Computed properties of Co2BiO6 (P-31m)

The starting structure is a calculated one from the Alexandria database (agm005710272).

Structure relaxed by r2SCAN in the program VASP. Also run on that structure: optB86b-vdW+SOC (VASP). Relaxed separately: PBEsol (VASP) and the machine-learned potential PET-OMat-S.

Computing times, on virtual CPUs of a shared Intel Xeon server
Method | k-points | One run
r2SCAN (VASP) | 7×7×7 | not given
r2SCAN (GPAW) | 7×7×7 | 3 min on 8 CPUs
PBEsol (VASP) | 7×7×7 | not given
optB86b-vdW+SOC (VASP) | 7×7×7 | not given
r2SCAN-L (VASP) | 7×7×7 | not given
r2SCAN+rVV10 (VASP) | 7×7×7 | not given
HSE06 (VASP) | 4×4×4 | not given
PET-OMat-S | n/a | under 1 s on 1 CPU
PBEsol+DMFT (w2dynamics) | 10×10×10 | not given
One run is the wall time to compute the 9-atom cell from scratch, at fixed geometry with those k-points, plus any analysis of its bands, orbitals and charges, which differs between methods. DMFT's k-points and times are for primitive cells, which can have fewer atoms, and one run covers its bands and all the iterations of its loop.

The density of states is a broadened average over interpolated bands, and can be 20% or more from the value at the Fermi level itself. Bulk Co2BiO6 was computed with parallel spins. At its relaxed geometry under PBEsol, the lower of two antiparallel starts ends about 15 meV per magnetic atom higher, and no other order was tried.

The crystal is trigonal (P-31m). Its primitive cell in POSCAR format:
Co2BiO6
1.0
4.8741 0 0
-2.437 4.2211 0
0 0 4.6049
O Co Bi
6 2 1
Direct
0.3738 0 0.2777
0.6262 0 0.7223
0 0.3738 0.2777
0 0.6262 0.7223
0.6262 0.6262 0.2777
0.3738 0.3738 0.7223
0.3333 0.6667 0.5
0.6667 0.3333 0.5
0 0 0

At 0 K, PET-OMat-S finds no imaginary vibration in a supercell of 72 atoms.

Property | Method and value
Formation energy (eV/atom) | r2SCAN gives −1.123, PBEsol gives −1.090
Spin moment per atom (μB) | r2SCAN gives 0.15, PBEsol gives 0.18, optB86b-vdW+SOC gives 0.16
Volume per atom (Å³) | r2SCAN gives 10.53, PBEsol gives 10.66, PET-OMat-S gives 10.91
Bulk modulus (GPa) | PET-OMat-S gives 123
Density of states at E_F (states/eV per atom) | r2SCAN gives 0.54, PBEsol gives 0.62, optB86b-vdW+SOC gives 0.63

It has no band gap in r2SCAN, and the states at the Fermi level are mainly Co d and O p. Dynamical mean-field theory (PBEsol+DMFT in w2dynamics; U = 8.1 eV and J = 0.88 eV on Co d; a static U of 8 eV on O p) describes the paramagnet at 600 K. Such results depend on U and J, and some true Mott insulators stay metals. The paramagnet is a Fermi liquid. It has a mass enhancement of 1.6 and no large unscreened d moment.